Relaxed structures: Pt7Sb

The amount of In in Pt7Sb was varied, by putting it in place of one Sb atom in cells of 64 and 32 atoms. In each cell the atoms and the lattice relaxed.

In substituting for Sb in Pt7Sb (Fm-3m), 12.5% In, relaxed in r2SCAN (VASP):
{"group": "Fm-3m", "cell": {"a": 15.974}, "sites": [["In", "4a", 0, 0, 0], ["Pt", "8c", 0.25, 0.25, 0.25], ["Pt", "24e", 0, 0, 0.2496], ["Pt", "48h", 0, 0.125, 0.125], ["Pt", "48i", 0, 0.125, 0.375], ["Pt", "96k", 0.1251, 0.1251, 0.25], ["Sb", "4b", 0, 0, 0.5], ["Sb", "24d", 0, 0.25, 0.25]]}

In substituting for Sb in Pt7Sb (Fm-3m), 12.5% In, relaxed in PBEsol (VASP):
{"group": "Fm-3m", "cell": {"a": 15.874}, "sites": [["In", "4a", 0, 0, 0], ["Pt", "8c", 0.25, 0.25, 0.25], ["Pt", "24e", 0, 0, 0.2497], ["Pt", "48h", 0, 0.1249, 0.1249], ["Pt", "48i", 0, 0.125, 0.375], ["Pt", "96k", 0.1251, 0.1251, 0.25], ["Sb", "4b", 0, 0, 0.5], ["Sb", "24d", 0, 0.25, 0.25]]}

In substituting for Sb in Pt7Sb (Fm-3m), 25% In, relaxed in r2SCAN (VASP):
{"group": "Pm-3m", "cell": {"a": 7.983}, "sites": [["In", "1a", 0, 0, 0], ["Pt", "1b", 0.5, 0.5, 0.5], ["Pt", "3d", 0, 0, 0.5], ["Pt", "12i", 0, 0.2499, 0.2499], ["Pt", "12j", 0.2501, 0.2501, 0.5], ["Sb", "3c", 0, 0.5, 0.5]]}

In substituting for Sb in Pt7Sb (Fm-3m), 25% In, relaxed in PBEsol (VASP):
{"group": "Pm-3m", "cell": {"a": 7.933}, "sites": [["In", "1a", 0, 0, 0], ["Pt", "1b", 0.5, 0.5, 0.5], ["Pt", "3d", 0, 0, 0.5], ["Pt", "12i", 0, 0.2498, 0.2498], ["Pt", "12j", 0.2501, 0.2501, 0.5], ["Sb", "3c", 0, 0.5, 0.5]]}
